Relaxed structures: ZnSnP2

In ZnSnP2, one Sn atom in 8 was replaced by Cu or Ag. All runs used one cell of 32 atoms, in which the atoms and the lattice relaxed.

Cu substituting for Sn in ZnSnP2 (I-42d), 1 in 8, relaxed in r2SCAN (VASP):
{"group": "I-4", "cell": {"a": 7.941, "c": 22.301}, "sites": [["Cu", "2d", 0, 0.5, 0.75], ["P", "8g", 0.0106, 0.7414, 0.0648], ["P", "8g", 0.0106, 0.2372, 0.3122], ["P", "8g", 0.0109, 0.7367, 0.5627], ["P", "8g", 0.0136, 0.2573, 0.8052], ["Sn", "2a", 0, 0, 0], ["Sn", "2b", 0, 0, 0.5], ["Sn", "2c", 0, 0.5, 0.25], ["Sn", "8g", 0.2408, 0.7475, 0.8714], ["Zn", "4e", 0, 0, 0.2477], ["Zn", "4f", 0, 0.5, 0.002], ["Zn", "8g", 0.2441, 0.2519, 0.8725]]}

Cu substituting for Sn in ZnSnP2 (I-42d), 1 in 8, relaxed in PBEsol (Quantum ESPRESSO):
{"group": "I-4", "cell": {"a": 7.901, "c": 22.191}, "sites": [["Cu", "2d", 0, 0.5, 0.75], ["P", "8g", 0.0118, 0.7401, 0.065], ["P", "8g", 0.0119, 0.2353, 0.3121], ["P", "8g", 0.0124, 0.7352, 0.5628], ["P", "8g", 0.0153, 0.2584, 0.8045], ["Sn", "2a", 0, 0, 0], ["Sn", "2b", 0, 0, 0.5], ["Sn", "2c", 0, 0.5, 0.25], ["Sn", "8g", 0.24, 0.7474, 0.8712], ["Zn", "4e", 0, 0, 0.247], ["Zn", "4f", 0, 0.5, 0.0022], ["Zn", "8g", 0.2436, 0.2516, 0.8724]]}

Ag substituting for Sn in ZnSnP2 (I-42d), 1 in 8, relaxed in r2SCAN (VASP):
{"group": "I-4", "cell": {"a": 7.983, "c": 22.405}, "sites": [["Ag", "2d", 0, 0.5, 0.75], ["P", "8g", 0.0098, 0.7384, 0.5633], ["P", "8g", 0.0099, 0.2394, 0.3128], ["P", "8g", 0.0113, 0.7392, 0.063], ["P", "8g", 0.014, 0.2408, 0.8089], ["Sn", "2a", 0, 0, 0], ["Sn", "2b", 0, 0, 0.5], ["Sn", "2c", 0, 0.5, 0.25], ["Sn", "8g", 0.2432, 0.7512, 0.8726], ["Zn", "4e", 0, 0, 0.2503], ["Zn", "4f", 0, 0.5, 0.5001], ["Zn", "8g", 0.2469, 0.2503, 0.8737]]}

Ag substituting for Sn in ZnSnP2 (I-42d), 1 in 8, relaxed in PBEsol (Quantum ESPRESSO):
{"group": "I-4", "cell": {"a": 7.941, "c": 22.296}, "sites": [["Ag", "2d", 0, 0.5, 0.75], ["P", "8g", 0.0111, 0.2374, 0.3127], ["P", "8g", 0.0113, 0.737, 0.5633], ["P", "8g", 0.0123, 0.7378, 0.0631], ["P", "8g", 0.0159, 0.2429, 0.8085], ["Sn", "2a", 0, 0, 0], ["Sn", "2b", 0, 0, 0.5], ["Sn", "2c", 0, 0.5, 0.25], ["Sn", "8g", 0.2424, 0.7509, 0.8725], ["Zn", "4e", 0, 0, 0.2495], ["Zn", "4f", 0, 0.5, 0.5], ["Zn", "8g", 0.2471, 0.2499, 0.8738]]}
